Relaxed structures: Ga3AlO6

In Ga3AlO6, one Al atom in 4 was replaced by Si, Ge or Cd. All runs used one cell of 40 atoms, in which the atoms and the lattice relaxed.

Cd substituting for Al in Ga3AlO6 (R3), 1 in 4, spin-polarized, relaxed in PBEsol (VASP):
{"group": "R3", "cell": {"a": 10.006, "c": 13.484}, "sites": [["Al", "9b", 0.0003, 0.5011, 0.3508], ["Cd", "3a", 0, 0, 0.3628], ["Ga", "3a", 0, 0, 0.1424], ["Ga", "3a", 0, 0, 0.6451], ["Ga", "3a", 0, 0, 0.8548], ["Ga", "9b", 0.0058, 0.502, 0.6456], ["Ga", "9b", 0.1644, 0.8303, 0.1917], ["Ga", "9b", 0.1689, 0.3411, 0.476], ["O", "9b", 0.0036, 0.3451, 0.7458], ["O", "9b", 0.0058, 0.8295, 0.0814], ["O", "9b", 0.0097, 0.8525, 0.7499], ["O", "9b", 0.0175, 0.6838, 0.5892], ["O", "9b", 0.0181, 0.1843, 0.584], ["O", "9b", 0.1486, 0.6856, 0.089], ["O", "9b", 0.1614, 0.0044, 0.2434], ["O", "9b", 0.1709, 0.4834, 0.5847]]}
